Relaxed structures: Ge3C

The amount of Sb in Ge3C was varied, by putting it in place of one Ge atom (4-fold site) in cells of 40, 16 and 8 atoms. In each cell the atoms and the lattice relaxed.

Ge3C (C2/m), relaxed in r2SCAN:
{"group": "C2/m", "cell": {"a": 7.319, "b": 7.342, "c": 6.138, "beta": 125.35}, "sites": [["C", "4i", 0.0357, 0, 0.9038], ["Ge", "4i", 0.1085, 0.5, 0.8908], ["Ge", "8j", 0.0535, 0.2136, 0.3494]]}

Sb substituting for Ge (4-fold site) in Ge3C (C2/m), 3.33% Sb, relaxed in r2SCAN:
40
Lattice="-7.379 3.6732 -4.9039 -3.6589 -7.3646 -4.9599 -3.7885 -7.355 5.0361" pbc="T T T"
Ge -10.299 -5.314 -8.235
Ge -10.164 -2.124 -8.123
Sb -8.264 -5.304 -6.683
Ge -12.009 -5.814 -6.594
Ge -8.276 -2.071 -6.629
Ge -8.611 0.022 -5.415
Ge -8.595 -7.488 -5.291
C -11.714 -7.38 -5.334
C -7.989 -3.595 -5.305
Ge -6.157 -0.037 -4.45
C -14.236 -11.039 -4.372
C -10.529 -7.378 -4.37
Ge -6.141 -7.348 -4.387
C -6.765 -3.649 -4.398
Ge -9.9 -3.669 -4.312
Ge -6.515 -9.461 -3.177
Ge -6.5 -5.242 -3.157
Ge -10.244 -8.957 -3.11
Ge -10.229 -5.795 -3.117
Ge -6.494 -2.084 -3.14
Ge -8.329 -8.94 -1.665
Ge -8.321 -5.788 -1.66
Ge -4.593 -5.257 -1.702
Ge -4.579 -2.12 -1.706
Ge -8.323 -1.584 -1.638
Ge -4.907 -7.369 -0.493
Ge -8.67 -11.02 -0.405
C -8.033 -7.366 -0.413
Ge -8.665 -3.69 -0.426
C -4.314 -3.682 -0.441
C -6.822 -7.389 0.523
Ge -6.23 -3.658 0.548
C -3.117 -3.67 0.517
Ge -6.239 -11.05 0.59
Ge -6.43 -5.805 1.707
Ge -6.559 -8.942 1.808
Ge -2.838 -5.228 1.795
Ge -4.671 -8.914 3.286
Ge -4.648 -5.747 3.317
C -4.397 -7.336 4.542

Sb substituting for Ge (4-fold site) in Ge3C (C2/m), 3.33% Sb, relaxed in PBE:
40
Lattice="-7.5003 3.7236 -4.9216 -3.7175 -7.4668 -4.981 -3.8575 -7.457 5.0636" pbc="T T T"
Ge -10.474 -5.389 -8.276
Ge -10.329 -2.168 -8.159
Sb -8.399 -5.376 -6.708
Ge -12.212 -5.904 -6.607
Ge -8.411 -2.11 -6.645
Ge -8.761 0.025 -5.417
Ge -8.739 -7.593 -5.275
C -11.885 -7.483 -5.345
C -8.1 -3.648 -5.32
Ge -6.251 -0.043 -4.492
C -14.5 -11.196 -4.385
C -10.734 -7.48 -4.384
Ge -6.229 -7.446 -4.42
C -6.904 -3.698 -4.416
Ge -10.053 -3.721 -4.338
Ge -6.625 -9.599 -3.197
Ge -6.609 -5.304 -3.173
Ge -6.603 -2.121 -3.153
Ge -10.42 -9.074 -3.122
Ge -10.403 -5.887 -3.129
Ge -8.47 -9.056 -1.664
Ge -8.461 -5.878 -1.656
Ge -4.668 -5.318 -1.702
Ge -4.653 -2.153 -1.703
Ge -8.465 -1.598 -1.632
Ge -4.992 -7.468 -0.476
Ge -8.827 -11.17 -0.379
C -8.141 -7.47 -0.408
Ge -8.82 -3.744 -0.404
C -4.36 -3.731 -0.437
C -6.963 -7.492 0.525
Ge -6.331 -3.707 0.532
C -3.195 -3.721 0.516
Ge -6.343 -11.206 0.584
Ge -6.537 -5.893 1.71
Ge -6.674 -9.057 1.814
Ge -2.89 -5.291 1.8
Ge -4.754 -9.026 3.31
Ge -4.729 -5.831 3.345
C -4.448 -7.436 4.57

Sb substituting for Ge (4-fold site) in Ge3C (C2/m), 8.33% Sb, relaxed in r2SCAN:
16
Lattice="0.09 -3.6998 -5.0257 0.0897 3.6748 -5.0071 7.5929 -0.0002 -0.1259" pbc="T T T"
Ge 5.236 0.013 -9.654
C 0.724 -0.017 -9.539
Sb 3.001 -1.656 -6.864
Ge 6.801 2.101 -6.887
Ge 6.792 -2.098 -6.846
Ge 3.009 1.6 -6.822
Ge 6.452 0.008 -5.617
C 3.314 0.062 -5.512
Ge 1.324 -0.035 -4.568
C 4.509 -0.008 -4.6
Ge 4.912 1.577 -3.427
Ge 0.963 -2.111 -3.26
Ge 4.778 -1.588 -3.33
Ge 0.824 2.046 -3.346
C 6.996 0.011 -0.614
Ge 2.545 -0.107 -0.385

Sb substituting for Ge (4-fold site) in Ge3C (C2/m), 8.33% Sb, relaxed in PBE:
16
Lattice="0.0968 -3.7562 -5.054 0.0933 3.7287 -5.0338 7.7136 -0.0035 -0.1324" pbc="T T T"
Ge 5.333 0.015 -9.732
C 0.717 -0.021 -9.591
Ge 6.906 -2.133 -6.873
Sb 3.051 -1.681 -6.907
Ge 3.061 1.612 -6.851
Ge 6.914 2.144 -6.925
Ge 6.556 0.015 -5.628
C 3.395 0.056 -5.545
Ge 1.362 -0.046 -4.618
C 4.557 -0.011 -4.631
Ge 4.996 1.592 -3.459
Ge 4.854 -1.603 -3.359
Ge 0.828 2.071 -3.379
Ge 0.982 -2.158 -3.284
C 7.134 0.011 -0.62
Ge 2.583 -0.111 -0.36

Sb substituting for Ge (4-fold site) in Ge3C (C2/m), 16.7% Sb, relaxed in r2SCAN:
8
Lattice="-3.9404 -3.687 0.0685 -3.9435 3.6889 0.1053 -3.8173 -0.0235 -4.9343" pbc="T T T"
Ge -6.454 -0.005 -4.515
C -11.133 -0.013 -4.265
Ge -6.712 -2.108 -3.198
Ge -7 2.029 -3.161
Sb -4.845 2.046 -1.697
Ge -4.846 -2.041 -1.613
C -0.575 0.082 -0.434
Ge -5.238 -0.075 -0.158

Sb substituting for Ge (4-fold site) in Ge3C (C2/m), 16.7% Sb, relaxed in PBE:
8
Lattice="-3.9973 -3.7312 0.0731 -4.0092 3.7424 0.1108 -3.8708 -0.0198 -4.9604" pbc="T T T"
Ge -6.534 -0.004 -4.574
C -11.329 -0.005 -4.276
Ge -6.803 -2.137 -3.219
Ge -7.122 2.056 -3.188
Sb -4.924 2.086 -1.709
Ge -4.917 -2.058 -1.594
C -0.56 0.084 -0.439
Ge -5.32 -0.055 -0.108
